Computed properties of Ga6Al2TeSe7 (P3m1)

The starting structure is that of GaSe (P6_3mc), with 1/4 of the Ga replaced by Al and 1/8 of the Se replaced by Te in one ordered arrangement.

Method
The geometry is from r2SCAN+D3(BJ) (VASP, 450 eV cutoff) under symmetry constraints. Single-point runs followed with the hybrid HSE06@PBE (GPAW).

Computing times, on virtual CPUs of a shared server
Method | k-points | One run
r2SCAN+D3(BJ) (VASP) | 8×8×1 | not given
r2SCAN+D3(BJ) (GPAW) | 8×8×1 | 12 min on 8 CPUs
r2SCAN (GPAW) | 8×8×1 | 16 min on 4 CPUs
HSE06@PBE (GPAW) | 5×5×1 | 2.3 min on 4 CPUs
One run is the wall time to compute the 16-atom cell from scratch, at fixed geometry with those k-points, plus any analysis of its bands, orbitals and charges, which differs between methods.

The HSE06@PBE k-mesh misses a band edge, which was reached by a step of 0.13 eV along the r2SCAN+D3(BJ) bands. Spin-orbit coupling is left out of the properties listed below, though the crystal holds Te.

Structure
Trigonal, P3m1 (No. 156), with a = 3.792 Å, c = 32.479 Å
Al 1b (1/3, 2/3, 0.2109), 1a (0, 0, 0.4589)
Ga 1a (0, 0, 0.5353), 1c (2/3, 1/3, 0.7190), 1a (0, 0, 0.0396), 1b (1/3, 2/3, 0.2873), 1c (2/3, 1/3, 0.7934), 1a (0, 0, 0.9648)
Se 1c (2/3, 1/3, 0.9299), 1c (2/3, 1/3, 0.0749), 1a (0, 0, 0.3228), 1a (0, 0, 0.1770), 1b (1/3, 2/3, 0.5709), 1a (0, 0, 0.8287), 1b (1/3, 2/3, 0.4251)
Te 1a (0, 0, 0.6765)

Properties
Band gap (eV): r2SCAN+D3(BJ) gives 0.84, HSE06@PBE gives 1.19
Formation energy (eV/atom): r2SCAN+D3(BJ) gives −0.671
Volume per atom (Å³): r2SCAN+D3(BJ) gives 25.28
Harmonic-mean electron mass (m_e): r2SCAN+D3(BJ) gives 0.463

In r2SCAN+D3(BJ) the gap is indirect; the valence edge is mainly Te p. Local-orbital LDA in the program CP2K disagrees on the harmonic-mean electron mass, giving 0.119 m_e. PBEsol+D3(BJ) in the program VASP disagrees on the band gap, giving 0.52 eV.

Stability
At 0 K, the machine-learned potential SevenNet-l3i5+D3(BJ) finds no imaginary vibration in a supercell of 64 atoms.